EuCu9Sn4 (I4/mcm)

The starting structure is Materials Project mp-568497.

VASP relaxed the atoms and the lattice in PBE+U, with PBE PAW potentials (Cu, Sn_d, Eu), a 520 eV cutoff, Gaussian smearing of 0.1 eV, U = 6 eV on Eu f and 4×4×4 k-points along the computed cell's own vectors. The spins are collinear and spin–orbit coupling is left out, so no moment has an orbital part. An atom's moment is the part within a sphere round it, so the atoms' moments needn't add up to the cell's. In a test, a search of spin orders like the one below ended with antiparallel spins for three in four known antiferromagnets, and with parallel ones for seven in eight ferromagnets.

Computing times, on virtual CPUs of a shared Intel Xeon server
Method | k-points | Work | Runs | Total CPU time
PBE+U (VASP) | 4×4×4 | 1 cell of 28 atoms, relaxed | 3 | 26 h
A total includes any relaxation, mostly from another method's geometry, and further runs for band edges, spin states, other properties or references, whose cells and meshes can differ.

The PBE+U formation energy is against the pure elements, each relaxed by the same method, and has no fitted corrections. In a test on known compounds, such values lay typically 0.05 eV per atom from measured enthalpies, and over 0.18 in one case of ten. It doesn't show whether the crystal is stable against other compounds.

Net spin moment of the 28-atom cell: PBE+U gives 14.08 μB
Formation energy: PBE+U gives −0.145 eV/atom
Volume: PBE+U gives 17.00 Å³ per atom

In PBE+U the state given has parallel spins, and no gap or one of under 0.1 eV. Its spins started with sizes of 7 μB on Eu. The crystal was first relaxed from a start with parallel spins, and one other pattern of signs was then tried at that geometry. The first state is the one given. The other had antiparallel spins that cancel, and lay within 1 meV per atom of Eu of it, above or below. So small a difference leaves the true order open. The relaxation kept the symmetry of the atoms and their starting spins. Any distortions of under 0.02 Å were then averaged out.

The crystal is tetragonal (I4/mcm). Its 28-atom cell in extended XYZ format, in Å:
28
Lattice="-4.3601 4.3601 6.2609 4.3601 -4.3601 6.2609 4.3601 4.3601 -6.2609" pbc="T T T"
Cu 3.42 0.94 4.087
Cu 6.959 0.471 0
Cu -2.599 3.889 6.261
Cu 5.3 0.94 2.174
Cu 0.94 3.42 2.174
Cu 3.889 2.599 6.261
Cu 2.599 3.889 0
Cu 5.3 -0.94 4.087
Cu 4.831 2.599 0
Cu -0.94 3.42 4.087
Cu 4.36 0 0
Cu 0.471 1.761 0
Cu 0.94 5.3 4.087
Cu -0.471 1.761 6.261
Cu 3.42 -0.94 2.174
Cu 1.761 0.471 6.261
Cu 0 4.36 0
Cu -0.94 5.3 2.174
Sn 1.619 2.741 4.68
Sn 1.619 2.741 7.842
Sn 2.741 -1.619 4.68
Sn 1.619 5.979 -1.581
Sn 2.741 -1.619 7.842
Sn 1.619 5.979 1.581
Sn 2.741 1.619 1.581
Sn 2.741 1.619 -1.581
Eu 0 0 9.391
Eu 0 0 3.13

Spin moments in μB, in the same order of atoms:
PBE+U: 0.00 0.00 0.00 0.00 0.00 0.00 0.00 0.00 0.00 0.00 0.00 0.00 0.00 0.00 0.00 0.00 0.00 0.00 −0.01 −0.01 −0.01 −0.01 −0.01 −0.01 −0.01 −0.01 6.73 6.73